Relaxed structures: Ta11MoIr12

A second Mo atom was put on Ta sites at different distances from the first, in Mo-doped TaIr. All runs used one cell of 24 atoms, in which the atoms and the lattice relaxed.

Ta11MoIr12 (Cm), relaxed in r2SCAN:
{"group": "Cm", "cell": {"a": 9.657, "b": 5.698, "c": 13.754, "beta": 90.77}, "sites": [["Ir", "4b", 0.0869, 0.2506, 0.4169], ["Ir", "4b", 0.0893, 0.249, 0.0816], ["Ir", "4b", 0.2285, 0.2483, 0.7506], ["Ir", "4b", 0.2691, 0.2496, 0.2497], ["Ir", "4b", 0.409, 0.2499, 0.582], ["Ir", "4b", 0.4169, 0.2499, 0.918], ["Mo", "2a", 0.3392, 0, 0.0871], ["Ta", "2a", 0.022, 0.5, 0.243], ["Ta", "2a", 0.0237, 0, 0.2496], ["Ta", "2a", 0.1592, 0.5, 0.5869], ["Ta", "2a", 0.1594, 0, 0.585], ["Ta", "2a", 0.1674, 0.5, 0.9143], ["Ta", "2a", 0.1735, 0, 0.921], ["Ta", "2a", 0.3353, 0.5, 0.4151], ["Ta", "2a", 0.3365, 0.5, 0.0848], ["Ta", "2a", 0.338, 0, 0.4124], ["Ta", "2a", 0.4723, 0.5, 0.7518], ["Ta", "2a", 0.474, 0, 0.7513]]}

Ta11MoIr12 (Cm), relaxed in PBEsol:
{"group": "Cm", "cell": {"a": 9.62, "b": 5.67, "c": 13.678, "beta": 90.48}, "sites": [["Ir", "4b", 0.086, 0.2507, 0.4167], ["Ir", "4b", 0.0887, 0.2492, 0.0819], ["Ir", "4b", 0.2307, 0.2486, 0.7508], ["Ir", "4b", 0.2674, 0.2496, 0.2492], ["Ir", "4b", 0.4106, 0.2499, 0.5821], ["Ir", "4b", 0.4166, 0.2497, 0.9183], ["Mo", "2a", 0.338, 0, 0.0868], ["Ta", "2a", 0.0197, 0.5, 0.2441], ["Ta", "2a", 0.021, 0, 0.2505], ["Ta", "2a", 0.1611, 0.5, 0.5864], ["Ta", "2a", 0.1612, 0, 0.5847], ["Ta", "2a", 0.1671, 0.5, 0.914], ["Ta", "2a", 0.1726, 0, 0.9207], ["Ta", "2a", 0.3342, 0.5, 0.4157], ["Ta", "2a", 0.3362, 0.5, 0.0847], ["Ta", "2a", 0.3363, 0, 0.4129], ["Ta", "2a", 0.4759, 0.5, 0.7513], ["Ta", "2a", 0.4767, 0, 0.7505]]}

Ta5MoIr6 (Cm), close pair, relaxed in r2SCAN:
{"group": "Cm", "cell": {"a": 9.656, "b": 5.675, "c": 13.726, "beta": 90.38}, "sites": [["Ir", "4b", 0.0887, 0.2506, 0.4164], ["Ir", "4b", 0.0888, 0.251, 0.0831], ["Ir", "4b", 0.2281, 0.2474, 0.7508], ["Ir", "4b", 0.2657, 0.2517, 0.2489], ["Ir", "4b", 0.4112, 0.2501, 0.5818], ["Ir", "4b", 0.4154, 0.2498, 0.9185], ["Mo", "2a", 0.0149, 0.5, 0.2462], ["Mo", "2a", 0.3443, 0, 0.0925], ["Ta", "2a", 0.0218, 0, 0.2498], ["Ta", "2a", 0.1604, 0.5, 0.5864], ["Ta", "2a", 0.1644, 0, 0.5821], ["Ta", "2a", 0.1649, 0.5, 0.9143], ["Ta", "2a", 0.172, 0, 0.9218], ["Ta", "2a", 0.3357, 0.5, 0.4156], ["Ta", "2a", 0.3365, 0.5, 0.0836], ["Ta", "2a", 0.3436, 0, 0.4073], ["Ta", "2a", 0.4717, 0.5, 0.7509], ["Ta", "2a", 0.4742, 0, 0.7505]]}

Ta5MoIr6 (Cm), close pair, relaxed in PBEsol:
{"group": "Cm", "cell": {"a": 9.62, "b": 5.648, "c": 13.651, "beta": 90.24}, "sites": [["Ir", "4b", 0.0875, 0.2512, 0.4157], ["Ir", "4b", 0.0879, 0.2513, 0.0836], ["Ir", "4b", 0.2307, 0.2474, 0.7508], ["Ir", "4b", 0.2643, 0.2516, 0.2488], ["Ir", "4b", 0.4123, 0.2498, 0.5819], ["Ir", "4b", 0.4156, 0.2495, 0.9187], ["Mo", "2a", 0.0132, 0.5, 0.2464], ["Mo", "2a", 0.3423, 0, 0.0916], ["Ta", "2a", 0.0192, 0, 0.2503], ["Ta", "2a", 0.1621, 0.5, 0.5862], ["Ta", "2a", 0.1649, 0, 0.5821], ["Ta", "2a", 0.1653, 0.5, 0.914], ["Ta", "2a", 0.1716, 0, 0.9217], ["Ta", "2a", 0.3349, 0.5, 0.4163], ["Ta", "2a", 0.3359, 0.5, 0.0834], ["Ta", "2a", 0.3412, 0, 0.4083], ["Ta", "2a", 0.4754, 0.5, 0.7508], ["Ta", "2a", 0.4776, 0, 0.7501]]}

Ta5MoIr6 (Cm), middle pair, relaxed in r2SCAN:
{"group": "Cm", "cell": {"a": 9.655, "b": 5.675, "c": 13.732, "beta": 90.6}, "sites": [["Ir", "4b", 0.0892, 0.2498, 0.4165], ["Ir", "4b", 0.0898, 0.2484, 0.0825], ["Ir", "4b", 0.2267, 0.2503, 0.7508], ["Ir", "4b", 0.2653, 0.2468, 0.2496], ["Ir", "4b", 0.41, 0.25, 0.5818], ["Ir", "4b", 0.4163, 0.2497, 0.9182], ["Mo", "2a", 0.016, 0, 0.2499], ["Mo", "2a", 0.338, 0, 0.0856], ["Ta", "2a", 0.0201, 0.5, 0.2438], ["Ta", "2a", 0.1592, 0, 0.5853], ["Ta", "2a", 0.1637, 0.5, 0.583], ["Ta", "2a", 0.1698, 0.5, 0.9176], ["Ta", "2a", 0.1712, 0, 0.9205], ["Ta", "2a", 0.3387, 0, 0.4135], ["Ta", "2a", 0.3427, 0.5, 0.4084], ["Ta", "2a", 0.3429, 0.5, 0.0911], ["Ta", "2a", 0.4711, 0, 0.7507], ["Ta", "2a", 0.472, 0.5, 0.7517]]}

Ta5MoIr6 (Cm), middle pair, relaxed in PBEsol:
{"group": "Cm", "cell": {"a": 9.618, "b": 5.648, "c": 13.654, "beta": 90.4}, "sites": [["Ir", "4b", 0.0878, 0.2495, 0.4157], ["Ir", "4b", 0.0888, 0.2483, 0.0831], ["Ir", "4b", 0.2296, 0.2504, 0.7507], ["Ir", "4b", 0.264, 0.2471, 0.2493], ["Ir", "4b", 0.4114, 0.2502, 0.582], ["Ir", "4b", 0.4162, 0.2495, 0.9186], ["Mo", "2a", 0.0146, 0, 0.2502], ["Mo", "2a", 0.3371, 0, 0.0851], ["Ta", "2a", 0.0176, 0.5, 0.2449], ["Ta", "2a", 0.161, 0, 0.5849], ["Ta", "2a", 0.1645, 0.5, 0.5831], ["Ta", "2a", 0.1694, 0.5, 0.917], ["Ta", "2a", 0.1706, 0, 0.9202], ["Ta", "2a", 0.337, 0, 0.4144], ["Ta", "2a", 0.3405, 0.5, 0.4095], ["Ta", "2a", 0.3411, 0.5, 0.0901], ["Ta", "2a", 0.4746, 0, 0.7506], ["Ta", "2a", 0.4765, 0.5, 0.7512]]}

Ta5MoIr6 (Amm2), far pair, relaxed in r2SCAN:
{"group": "Amm2", "cell": {"a": 13.703, "b": 5.681, "c": 9.657}, "sites": [["Ir", "4d", 0, 0.2486, 0.765], ["Ir", "4e", 0.5, 0.248, 0.2306], ["Ir", "8f", 0.1671, 0.249, 0.5865], ["Ir", "8f", 0.3319, 0.2499, 0.4158], ["Mo", "4c", 0.1629, 0, 0.3362], ["Ta", "2a", 0, 0, 0.0217], ["Ta", "2a", 0, 0, 0.5119], ["Ta", "2b", 0.5, 0, 0.4745], ["Ta", "2b", 0.5, 0, 0.9775], ["Ta", "4c", 0.1653, 0, 0.8339], ["Ta", "4c", 0.3275, 0, 0.1711], ["Ta", "4c", 0.3374, 0, 0.6657]]}

Ta5MoIr6 (Amm2), far pair, relaxed in PBEsol:
{"group": "Amm2", "cell": {"a": 13.635, "b": 5.651, "c": 9.621}, "sites": [["Ir", "4d", 0, 0.2493, 0.764], ["Ir", "4e", 0.5, 0.2483, 0.2324], ["Ir", "8f", 0.1668, 0.2491, 0.5863], ["Ir", "8f", 0.3317, 0.2497, 0.4158], ["Mo", "4c", 0.1632, 0, 0.3354], ["Ta", "2a", 0, 0, 0.0191], ["Ta", "2a", 0, 0, 0.5114], ["Ta", "2b", 0.5, 0, 0.4771], ["Ta", "2b", 0.5, 0, 0.9801], ["Ta", "4c", 0.1657, 0, 0.8337], ["Ta", "4c", 0.3279, 0, 0.1707], ["Ta", "4c", 0.3371, 0, 0.666]]}
